Relaxed structures: LaP

In LaP, a fraction x of the P atoms was replaced by Sb. Every composition used one cell of 8 atoms with 4 of these sites, and the atoms and the lattice relaxed.

LaP (Fm-3m), relaxed in TPSS (VASP):
{"group": "Fm-3m", "cell": {"a": 6.051}, "sites": [["La", "4a", 0, 0, 0], ["P", "4b", 0, 0, 0.5]]}

La4SbP3 (Pm-3m), relaxed in PBEsol (VASP):
{"group": "Pm-3m", "cell": {"a": 6.108}, "sites": [["La", "1a", 0, 0, 0], ["La", "3c", 0, 0.5, 0.5], ["P", "3d", 0, 0, 0.5], ["Sb", "1b", 0.5, 0.5, 0.5]]}

La2SbP (P4/mmm), relaxed in PBEsol (VASP):
{"group": "P4/mmm", "cell": {"a": 4.403, "c": 6.237}, "sites": [["La", "1a", 0, 0, 0], ["La", "1d", 0.5, 0.5, 0.5], ["P", "1c", 0.5, 0.5, 0], ["Sb", "1b", 0, 0, 0.5]]}

La2SbP (P4/mmm), relaxed in PBE (Quantum ESPRESSO):
{"group": "P4/mmm", "cell": {"a": 4.465, "c": 6.326}, "sites": [["La", "1a", 0, 0, 0], ["La", "1d", 0.5, 0.5, 0.5], ["P", "1c", 0.5, 0.5, 0], ["Sb", "1b", 0, 0, 0.5]]}

La2SbP (P4/mmm), relaxed in TPSS (VASP):
{"group": "P4/mmm", "cell": {"a": 4.458, "c": 6.315}, "sites": [["La", "1a", 0, 0, 0], ["La", "1d", 0.5, 0.5, 0.5], ["P", "1c", 0.5, 0.5, 0], ["Sb", "1b", 0, 0, 0.5]]}

La4Sb3P (Pm-3m), relaxed in PBE (SIESTA):
{"group": "Pm-3m", "cell": {"a": 6.443}, "sites": [["La", "1b", 0.5, 0.5, 0.5], ["La", "3d", 0, 0, 0.5], ["P", "1a", 0, 0, 0], ["Sb", "3c", 0, 0.5, 0.5]]}
